Relaxed structures: Sn2Ge4SeTe5

In Sn2Ge4SeTe5, one Ge atom in 8 (next to 6 Te) was replaced by Ga, Pb or Bi. All runs used one cell of 24 atoms, in which the atoms and the lattice relaxed.

Sn2Ge4SeTe5 (Pm), relaxed in r2SCAN:
{"group": "Pm", "cell": {"a": 4.533, "b": 4.209, "c": 18.688, "beta": 95.31}, "sites": [["Ge", "1a", 0.0079, 0, 0.6517], ["Ge", "1a", 0.985, 0, 0.9823], ["Ge", "1b", 0.4964, 0.5, 0.8186], ["Ge", "1b", 0.5822, 0.5, 0.4968], ["Se", "1a", 0.9441, 0, 0.5122], ["Sn", "1a", 0.0334, 0, 0.3313], ["Sn", "1b", 0.4664, 0.5, 0.1566], ["Te", "1a", 0.9137, 0, 0.8319], ["Te", "1a", 0.9581, 0, 0.1702], ["Te", "1b", 0.4026, 0.5, 0.9949], ["Te", "1b", 0.4289, 0.5, 0.6668], ["Te", "1b", 0.5294, 0.5, 0.3447]]}

Sn2Ge4SeTe5 (Pm), relaxed in PBEsol:
{"group": "Pm", "cell": {"a": 4.379, "b": 4.183, "c": 18.209, "beta": 92.06}, "sites": [["Ge", "1a", 0.9952, 0, 0.9861], ["Ge", "1a", 0.9999, 0, 0.6538], ["Ge", "1b", 0.5017, 0.5, 0.823], ["Ge", "1b", 0.5618, 0.5, 0.5], ["Se", "1a", 0.9432, 0, 0.5081], ["Sn", "1a", 0.0025, 0, 0.3336], ["Sn", "1b", 0.4723, 0.5, 0.1594], ["Te", "1a", 0.9389, 0, 0.8296], ["Te", "1a", 0.9628, 0, 0.1654], ["Te", "1b", 0.4334, 0.5, 0.9922], ["Te", "1b", 0.4416, 0.5, 0.6653], ["Te", "1b", 0.4948, 0.5, 0.3415]]}

Sn2Ge4SeTe5 (Pm), relaxed in r2SCAN+SOC:
{"group": "Pm", "cell": {"a": 4.537, "b": 4.211, "c": 18.703, "beta": 95.46}, "sites": [["Ge", "1a", 0.4959, 0, 0.8184], ["Ge", "1a", 0.5824, 0, 0.4968], ["Ge", "1b", 0.0077, 0.5, 0.6516], ["Ge", "1b", 0.9846, 0.5, 0.9822], ["Se", "1b", 0.9439, 0.5, 0.5123], ["Sn", "1a", 0.4672, 0, 0.1564], ["Sn", "1b", 0.0354, 0.5, 0.3314], ["Te", "1a", 0.4019, 0, 0.9949], ["Te", "1a", 0.4282, 0, 0.6668], ["Te", "1a", 0.5301, 0, 0.3449], ["Te", "1b", 0.913, 0.5, 0.832], ["Te", "1b", 0.9577, 0.5, 0.1704]]}

Sn2Ge4SeTe5 (Pm), relaxed in HSE06:
{"group": "Pm", "cell": {"a": 4.487, "b": 4.242, "c": 18.358, "beta": 93.85}, "sites": [["Ge", "1a", 0.0086, 0, 0.6526], ["Ge", "1a", 0.9998, 0, 0.984], ["Ge", "1b", 0.5051, 0.5, 0.8213], ["Ge", "1b", 0.5727, 0.5, 0.4991], ["Se", "1a", 0.9396, 0, 0.5103], ["Sn", "1a", 0.0135, 0, 0.3306], ["Sn", "1b", 0.4772, 0.5, 0.1576], ["Te", "1a", 0.9243, 0, 0.8313], ["Te", "1a", 0.9561, 0, 0.1672], ["Te", "1b", 0.4192, 0.5, 0.9934], ["Te", "1b", 0.4324, 0.5, 0.6668], ["Te", "1b", 0.4993, 0.5, 0.3439]]}

Sn2Ge4SeTe5 (Pm), relaxed in HISS+SOC:
{"group": "Pm", "cell": {"a": 4.547, "b": 4.221, "c": 18.434, "beta": 95.48}, "sites": [["Ge", "1a", 0.5039, 0, 0.8199], ["Ge", "1a", 0.5762, 0, 0.4978], ["Ge", "1b", 0.0006, 0.5, 0.9836], ["Ge", "1b", 0.0101, 0.5, 0.6517], ["Se", "1b", 0.9361, 0.5, 0.5111], ["Sn", "1a", 0.4905, 0, 0.1565], ["Sn", "1b", 0.0304, 0.5, 0.3303], ["Te", "1a", 0.4108, 0, 0.9944], ["Te", "1a", 0.4234, 0, 0.6673], ["Te", "1a", 0.4986, 0, 0.3447], ["Te", "1b", 0.9139, 0.5, 0.8322], ["Te", "1b", 0.9532, 0.5, 0.1685]]}

Ga substituting for Ge (next to 6 Te) in Sn2Ge4SeTe5 (Pm), 1 in 8, relaxed in r2SCAN (doubtful: the cells may differ in a second way, such as a distortion that only some of them made, so their differences needn't come from the stated change):
24
Lattice="-4.5155 4.1797 0.0276 4.5155 4.1797 -0.0276 1.4148 -4.1797 -18.5147" pbc="T T T"
Te 1.317 0 -15.677
Te 1.283 4.18 -15.702
Sn 3.466 2.094 -15.477
Sn -1.05 2.086 -15.449
Te -0.978 2.089 -12.412
Te 3.538 2.091 -12.439
Sn 1.241 0 -12.194
Sn 1.228 4.18 -12.157
Se 1.299 0 -9.372
Se 1.291 4.18 -9.365
Ge 2.921 2.081 -9.151
Ge -1.595 2.098 -9.124
Te -1.576 2.094 -6.307
Te 2.939 2.086 -6.335
Ge 0.307 0 -6.109
Ge 0.316 4.18 -6.103
Te 0.381 0 -3.299
Te 0.371 4.18 -3.281
Ge 2.262 2.099 -3.065
Ge -2.253 2.08 -3.037
Te -2.148 2.08 -0.25
Te -2.148 6.279 -0.25
Ga -0.087 4.18 -0.09
Ge 4.217 4.18 -0.068

Ga substituting for Ge (next to 6 Te) in Sn2Ge4SeTe5 (Pm), 1 in 8, relaxed in PBEsol (doubtful: the cells may differ in a second way, such as a distortion that only some of them made, so their differences needn't come from the stated change):
24
Lattice="-4.359 4.1637 -0.0847 4.359 4.1637 0.0847 0.9078 -4.1637 -18.1155" pbc="T T T"
Te 0.882 0 -15.285
Te 0.87 4.164 -15.299
Sn -1.346 2.077 -15.22
Sn 3.013 2.087 -15.135
Te -1.366 2.082 -12.151
Te 2.993 2.082 -12.066
Sn 0.774 0 -11.945
Sn 0.774 4.164 -11.904
Se 0.812 0 -9.046
Ge -1.872 2.091 -9.025
Se 0.813 4.164 -9.049
Ge 2.487 2.073 -8.94
Te -1.672 2.083 -6.183
Ge 0.252 0 -6.107
Te 2.687 2.081 -6.098
Ge 0.267 4.164 -6.058
Te 0.324 0 -3.197
Te 0.325 4.164 -3.177
Ge -2.114 2.086 -3.099
Ge 2.245 2.078 -3.014
Te -2.036 2.078 -0.26
Te -2.036 6.249 -0.26
Ga 0.034 4.164 -0.104
Ge 4.242 4.164 -0.012

Ga substituting for Ge (next to 6 Te) in Sn2Ge4SeTe5 (Pm), 1 in 8, relaxed in r2SCAN+SOC (doubtful: the cells may differ in a second way, such as a distortion that only some of them made, so their differences needn't come from the stated change):
24
Lattice="-4.5209 4.1774 0.0319 4.5209 4.1774 -0.0319 1.4342 -4.1774 -18.5374" pbc="T T T"
Te 1.336 0 -15.698
Te 1.297 4.177 -15.725
Sn -1.045 2.083 -15.464
Sn 3.476 2.094 -15.496
Te 3.56 2.091 -12.461
Te -0.961 2.086 -12.429
Sn 1.263 0 -12.206
Sn 1.246 4.177 -12.169
Se 1.315 0 -9.387
Se 1.307 4.177 -9.381
Ge 2.939 2.081 -9.163
Ge -1.582 2.097 -9.131
Te -1.576 2.092 -6.314
Te 2.945 2.086 -6.345
Ge 0.309 0 -6.112
Ge 0.319 4.177 -6.109
Te 0.381 0 -3.303
Te 0.371 4.177 -3.293
Ge 2.263 2.099 -3.065
Ge -2.258 2.078 -3.033
Te -2.153 2.083 -0.25
Te -2.153 6.272 -0.25
Ga -0.073 4.177 -0.093
Ge 4.213 4.177 -0.068

Ga substituting for Ge (next to 6 Te) in Sn2Ge4SeTe5 (Pm), 1 in 8, relaxed in HSE06 (doubtful: the cells may differ in a second way, such as a distortion that only some of them made, so their differences needn't come from the stated change):
24
Lattice="-4.5084 4.1984 0.0175 4.5084 4.1984 -0.0175 1.3719 -4.1984 -18.3946" pbc="T T T"
Te 1.28 0 -15.554
Te 1.247 4.198 -15.618
Sn -1.098 2.099 -15.322
Sn 3.411 2.099 -15.339
Te -1.039 2.096 -12.305
Te 3.469 2.102 -12.323
Sn 1.168 0 -12.096
Sn 1.154 4.198 -12.056
Se 1.233 0 -9.29
Se 1.222 4.198 -9.277
Ge -1.653 2.102 -9.08
Ge 2.855 2.096 -9.097
Te -1.579 2.1 -6.262
Te 2.93 2.099 -6.279
Ge 0.313 0 -6.073
Ge 0.317 4.198 -6.085
Te 0.434 0 -3.286
Te 0.437 4.198 -3.311
Ge -2.198 2.075 -3.07
Ge 2.31 2.123 -3.088
Te -2.128 2.059 -0.27
Te 2.38 2.139 -0.287
Ga -0.096 4.198 -0.06
Ge 4.246 4.198 -0.088

Pb substituting for Ge (next to 6 Te) in Sn2Ge4SeTe5 (Pm), 1 in 8, relaxed in r2SCAN:
24
Lattice="-4.5564 4.2481 -0.3675 4.5564 4.2481 0.3675 -0.1883 -4.2481 -18.8006" pbc="T T T"
Sn -2.327 2.143 -15.998
Sn 2.229 2.105 -15.631
Te 0.015 4.248 -15.566
Te -0.001 0 -15.499
Sn -0.292 4.248 -12.584
Sn -0.302 0 -12.505
Te -2.535 2.126 -12.503
Te 2.021 2.122 -12.136
Ge -2.774 2.12 -9.682
Ge 1.783 2.129 -9.314
Se 0.163 0 -9.155
Se 0.167 4.248 -9.184
Ge -0.111 0 -6.559
Ge -0.092 4.248 -6.583
Te -1.985 2.137 -6.454
Te 2.571 2.111 -6.086
Ge -2.288 2.12 -3.654
Ge 2.268 2.128 -3.287
Te 0.432 4.248 -3.286
Te 0.363 0 -3.141
Ge 0.021 0 -0.343
Te -1.881 2.068 -0.201
Pb 0.277 4.248 -0.216
Te -1.881 6.428 -0.201

Pb substituting for Ge (next to 6 Te) in Sn2Ge4SeTe5 (Pm), 1 in 8, relaxed in PBEsol:
24
Lattice="-4.4218 4.2146 -0.2236 4.4218 4.2146 0.2236 0.3692 -4.2146 -18.2868" pbc="T T T"
Sn -1.797 2.111 -15.456
Te 0.468 4.215 -15.267
Sn 2.624 2.103 -15.232
Te 0.456 0 -15.128
Te -1.928 2.11 -12.155
Sn 0.245 4.215 -12.181
Sn 0.231 0 -12.069
Te 2.494 2.104 -11.932
Ge -2.314 2.099 -9.271
Se 0.452 0 -8.974
Ge 2.108 2.116 -9.047
Se 0.461 4.215 -9.03
Ge 0.098 0 -6.316
Ge 0.121 4.215 -6.343
Te -1.813 2.113 -6.249
Te 2.609 2.102 -6.025
Ge -2.171 2.103 -3.381
Te 0.365 4.215 -3.268
Ge 2.251 2.112 -3.158
Te 0.337 0 -3.126
Ge -0.024 0 -0.267
Te -1.954 2.071 -0.246
Te -1.954 6.358 -0.246
Pb 0.164 4.215 -0.147

Pb substituting for Ge (next to 6 Te) in Sn2Ge4SeTe5 (Pm), 1 in 8, relaxed in r2SCAN+SOC:
24
Lattice="-4.5596 4.2475 -0.378 4.5596 4.2475 0.378 -0.2301 -4.2475 -18.8239" pbc="T T T"
Sn -2.368 2.143 -16.026
Sn 2.192 2.105 -15.648
Te -0.019 4.248 -15.581
Te -0.033 0 -15.508
Sn -0.331 4.248 -12.597
Sn -0.339 0 -12.533
Te -2.572 2.126 -12.521
Te 1.987 2.122 -12.143
Ge -2.795 2.121 -9.702
Ge 1.764 2.126 -9.324
Se 0.146 0 -9.16
Se 0.148 4.248 -9.19
Ge -0.118 0 -6.575
Ge -0.104 4.248 -6.596
Te -1.995 2.137 -6.463
Te 2.565 2.11 -6.085
Ge -2.295 2.122 -3.666
Ge 2.265 2.126 -3.288
Te 0.427 4.248 -3.292
Te 0.36 0 -3.14
Ge 0.024 0 -0.337
Te -1.878 2.065 -0.199
Pb 0.265 4.248 -0.236
Te -1.878 6.43 -0.199

Pb substituting for Ge (next to 6 Te) in Sn2Ge4SeTe5 (Pm), 1 in 8, relaxed in HSE06:
24
Lattice="-4.5206 4.2869 -0.3104 4.5206 4.2869 0.3104 0.0222 -4.2869 -18.4746" pbc="T T T"
Sn -2.17 2.165 -15.681
Sn 2.351 2.122 -15.371
Te 0.212 4.287 -15.354
Te 0.193 0 -15.261
Sn -0.065 4.287 -12.364
Sn -0.089 0 -12.277
Te -2.251 2.149 -12.273
Te 2.27 2.138 -11.963
Ge -2.612 2.139 -9.456
Ge 1.908 2.148 -9.145
Se 0.292 4.287 -9.069
Se 0.279 0 -9.023
Ge -0.039 0 -6.419
Ge -0.019 4.287 -6.446
Te -1.909 2.154 -6.312
Te 2.612 2.133 -6.002
Ge -2.278 2.14 -3.521
Te 0.409 4.287 -3.273
Ge 2.243 2.147 -3.211
Te 0.353 0 -3.108
Ge -0.03 0 -0.301
Te -1.928 2.065 -0.204
Pb 0.176 4.287 -0.213
Te -1.928 6.508 -0.204

Pb substituting for Ge (next to 6 Te) in Sn2Ge4SeTe5 (Pm), 1 in 8, relaxed in HISS+SOC:
24
Lattice="-4.5757 4.2623 -0.3828 4.5757 4.2623 0.3828 -0.2729 -4.2623 -18.5479" pbc="T T T"
Sn -2.506 2.152 -15.802
Sn 2.069 2.11 -15.42
Te -0.025 4.262 -15.39
Te -0.018 0 -15.303
Sn -0.359 0 -12.351
Sn -0.345 4.262 -12.424
Te -2.462 2.132 -12.337
Te 2.113 2.13 -11.954
Ge -2.807 2.129 -9.555
Ge 1.769 2.133 -9.172
Se 0.159 4.262 -9.084
Se 0.152 0 -9.046
Ge -0.138 0 -6.471
Ge -0.125 4.262 -6.495
Te -1.983 2.142 -6.35
Te 2.592 2.12 -5.967
Ge -2.347 2.136 -3.588
Ge 2.229 2.127 -3.205
Te 0.414 4.262 -3.25
Te 0.359 0 -3.096
Ge -0.029 0 -0.309
Te -1.923 2.023 -0.209
Pb 0.113 4.262 -0.241
Te -1.923 6.501 -0.209

Bi substituting for Ge (next to 6 Te) in Sn2Ge4SeTe5 (Pm), 1 in 8, relaxed in r2SCAN (doubtful: the cells may differ in a second way, such as a distortion that only some of them made, so their differences needn't come from the stated change):
24
Lattice="-4.5318 4.2145 -0.0092 4.5318 4.2145 0.0092 1.2923 -4.2145 -18.8748" pbc="T T T"
Bi 1.107 0 -18.806
Te 1.142 4.214 -16.081
Te 1.17 0 -15.592
Sn -1.148 2.106 -15.609
Sn 3.384 2.108 -15.599
Te -1.075 2.115 -12.602
Te 3.457 2.1 -12.593
Sn 1.148 0 -12.339
Sn 1.169 4.214 -12.326
Se 1.21 4.214 -9.537
Se 1.205 0 -9.431
Ge -1.709 2.133 -9.307
Ge 2.823 2.081 -9.298
Te -1.581 2.101 -6.486
Te 2.951 2.114 -6.477
Ge 0.308 4.214 -6.357
Ge 0.311 0 -6.327
Te 0.435 0 -3.47
Te 0.421 4.214 -3.531
Ge -2.241 2.101 -3.296
Ge 2.291 2.114 -3.287
Te -2.217 2.021 -0.414
Te 2.315 2.193 -0.405
Ge 4.263 4.214 -0.026

Bi substituting for Ge (next to 6 Te) in Sn2Ge4SeTe5 (Pm), 1 in 8, relaxed in PBEsol (doubtful: the cells may differ in a second way, such as a distortion that only some of them made, so their differences needn't come from the stated change):
24
Lattice="-4.3837 4.195 -0.1377 4.3837 4.195 0.1377 0.7136 -4.195 -18.4226" pbc="T T T"
Bi 0.647 0 -18.329
Te 0.739 4.195 -15.641
Sn -1.488 2.093 -15.376
Te 0.747 0 -15.176
Sn 2.896 2.102 -15.238
Te -1.488 2.107 -12.315
Te 2.896 2.088 -12.178
Sn 0.683 4.195 -12.096
Sn 0.65 0 -12.021
Ge -2 2.104 -9.21
Se 0.73 4.195 -9.225
Se 0.717 0 -9.092
Ge 2.383 2.091 -9.072
Te -1.737 2.091 -6.355
Ge 0.193 0 -6.286
Ge 0.199 4.195 -6.254
Te 2.647 2.104 -6.217
Te 0.279 4.195 -3.376
Te 0.302 0 -3.297
Ge -2.191 2.098 -3.338
Ge 2.193 2.097 -3.2
Te -2.091 2.031 -0.408
Te 2.292 2.164 -0.27
Ge 4.303 4.195 -0.019

Bi substituting for Ge (next to 6 Te) in Sn2Ge4SeTe5 (Pm), 1 in 8, relaxed in r2SCAN+SOC (doubtful: the cells may differ in a second way, such as a distortion that only some of them made, so their differences needn't come from the stated change):
24
Lattice="-4.5506 4.2326 0.0268 4.5506 4.2326 -0.0268 1.4476 -4.2326 -18.8393" pbc="T T T"
Bi 1.378 0 -18.808
Te 1.258 4.233 -16.034
Te 1.26 0 -15.61
Sn -1.071 2.113 -15.583
Sn 3.48 2.119 -15.61
Te -1.003 2.121 -12.568
Te 3.548 2.112 -12.595
Sn 1.221 0 -12.319
Sn 1.232 4.233 -12.315
Se 1.298 4.233 -9.526
Se 1.296 0 -9.448
Ge -1.641 2.134 -9.281
Ge 2.91 2.099 -9.308
Te -1.53 2.112 -6.457
Te 3.021 2.121 -6.483
Ge 0.361 0 -6.288
Ge 0.352 4.233 -6.325
Te 0.485 0 -3.454
Te 0.471 4.233 -3.517
Ge 2.342 2.127 -3.256
Ge -2.209 2.105 -3.229
Te -2.201 2.041 -0.381
Te 2.35 2.191 -0.408
Ge 4.282 4.233 -0.051

Bi substituting for Ge (next to 6 Te) in Sn2Ge4SeTe5 (Pm), 1 in 8, relaxed in HSE06 (doubtful: the cells may differ in a second way, such as a distortion that only some of them made, so their differences needn't come from the stated change):
24
Lattice="-4.5967 4.2423 -0.0057 4.5967 4.2423 0.0057 1.324 -4.2423 -18.2871" pbc="T T T"
Te 1.226 4.242 -15.48
Te 1.202 0 -15.361
Sn -1.213 2.099 -15.236
Sn 3.384 2.143 -15.23
Te -1.112 2.111 -12.213
Te 3.485 2.131 -12.207
Sn 1.069 0 -12.009
Sn 1.027 4.242 -12.024
Se 1.21 0 -9.205
Se 1.191 4.242 -9.203
Ge -1.778 2.123 -9.072
Ge 2.819 2.119 -9.066
Te -1.555 2.128 -6.219
Te 3.041 2.114 -6.213
Ge 0.312 4.242 -6.165
Ge 0.33 0 -6.057
Te 0.513 0 -3.27
Te 0.582 4.242 -3.345
Ge -2.191 2.136 -3.1
Ge 2.406 2.106 -3.094
Te 2.329 2.216 -0.233
Te 2.329 6.268 -0.233
Bi -0.03 4.242 -0.139
Ge 4.285 4.242 -0.017
